Relaxed structures: Mg2ScTaO6

In Mg2ScTaO6, one Sc atom in 4 was replaced by Ti or Zr. All runs used one cell of 40 atoms, in which the atoms and the lattice relaxed.

Mg2ScTaO6 (R3), relaxed in HISS:
{"group": "R3", "cell": {"a": 5.185, "c": 13.988}, "sites": [["Mg", "3a", 0, 0, 0.4986], ["Mg", "3a", 0, 0, 0.9997], ["O", "9b", 0.0339, 0.3438, 0.2722], ["O", "9b", 0.0423, 0.6721, 0.7764], ["Sc", "3a", 0, 0, 0.7115], ["Ta", "3a", 0, 0, 0.2071]]}

Ti substituting for Sc in Mg2ScTaO6 (R3), 1 in 4, spin-polarized, relaxed in r2SCAN:
{"group": "R3", "cell": {"a": 10.39, "c": 13.995}, "sites": [["Mg", "3a", 0, 0, 0.5019], ["Mg", "3a", 0, 0, 0.9991], ["Mg", "9b", 0.0016, 0.5008, 0.4984], ["Mg", "9b", 0.167, 0.8329, 0.3336], ["O", "9b", 0.001, 0.1482, 0.1086], ["O", "9b", 0.0035, 0.6492, 0.1098], ["O", "9b", 0.0061, 0.3228, 0.9376], ["O", "9b", 0.0064, 0.8232, 0.9383], ["O", "9b", 0.0132, 0.8509, 0.6082], ["O", "9b", 0.0185, 0.1874, 0.4431], ["O", "9b", 0.1721, 0.1563, 0.2718], ["O", "9b", 0.1733, 0.4856, 0.4409], ["Sc", "9b", 0.0002, 0.4998, 0.7121], ["Ta", "3a", 0, 0, 0.2074], ["Ta", "9b", 0.0001, 0.5007, 0.2079], ["Ti", "3a", 0, 0, 0.7116]]}

Ti substituting for Sc in Mg2ScTaO6 (R3), 1 in 4, spin-polarized, relaxed in PBEsol:
{"group": "R3", "cell": {"a": 10.383, "c": 13.962}, "sites": [["Mg", "3a", 0, 0, 0.5005], ["Mg", "3a", 0, 0, 0.9983], ["Mg", "9b", 0.002, 0.501, 0.4981], ["Mg", "9b", 0.1669, 0.8327, 0.3332], ["O", "9b", 0.0016, 0.1486, 0.1086], ["O", "9b", 0.0048, 0.6497, 0.11], ["O", "9b", 0.0062, 0.3224, 0.9379], ["O", "9b", 0.0072, 0.8228, 0.9387], ["O", "9b", 0.014, 0.853, 0.6091], ["O", "9b", 0.0182, 0.1884, 0.4428], ["O", "9b", 0.1724, 0.1558, 0.2721], ["O", "9b", 0.1764, 0.4884, 0.4412], ["Sc", "9b", 0.0005, 0.4999, 0.7119], ["Ta", "3a", 0, 0, 0.2073], ["Ta", "9b", 0.0004, 0.501, 0.2079], ["Ti", "3a", 0, 0, 0.7106]]}

Zr substituting for Sc in Mg2ScTaO6 (R3), 1 in 4, spin-polarized, relaxed in r2SCAN:
{"group": "R3", "cell": {"a": 10.429, "c": 14.081}, "sites": [["Mg", "3a", 0, 0, 0.4959], ["Mg", "3a", 0, 0, 0.9987], ["Mg", "9b", 0.0053, 0.5023, 0.0001], ["Mg", "9b", 0.1662, 0.8319, 0.8345], ["O", "9b", 0.0013, 0.1479, 0.1095], ["O", "9b", 0.0018, 0.6469, 0.109], ["O", "9b", 0.0049, 0.3226, 0.9389], ["O", "9b", 0.0076, 0.8241, 0.9381], ["O", "9b", 0.0077, 0.8483, 0.6063], ["O", "9b", 0.0178, 0.1869, 0.4422], ["O", "9b", 0.1671, 0.4829, 0.4422], ["O", "9b", 0.1721, 0.1547, 0.2717], ["Sc", "9b", 0.002, 0.5013, 0.7124], ["Ta", "3a", 0, 0, 0.2067], ["Ta", "9b", 0.0015, 0.5007, 0.2078], ["Zr", "3a", 0, 0, 0.7111]]}

Zr substituting for Sc in Mg2ScTaO6 (R3), 1 in 4, spin-polarized, relaxed in PBEsol:
{"group": "R3", "cell": {"a": 10.422, "c": 14.052}, "sites": [["Mg", "3a", 0, 0, 0.4955], ["Mg", "3a", 0, 0, 0.9988], ["Mg", "9b", 0.0051, 0.5019, 0.9996], ["Mg", "9b", 0.1667, 0.832, 0.8342], ["O", "9b", 0.0021, 0.6473, 0.1088], ["O", "9b", 0.0026, 0.1485, 0.1095], ["O", "9b", 0.0054, 0.3218, 0.9392], ["O", "9b", 0.0074, 0.8234, 0.9383], ["O", "9b", 0.0078, 0.8495, 0.6061], ["O", "9b", 0.0176, 0.1879, 0.4424], ["O", "9b", 0.1679, 0.4829, 0.4419], ["O", "9b", 0.1724, 0.1541, 0.2722], ["Sc", "9b", 0.0015, 0.5011, 0.7126], ["Ta", "3a", 0, 0, 0.2068], ["Ta", "9b", 0.0014, 0.501, 0.2079], ["Zr", "3a", 0, 0, 0.7119]]}
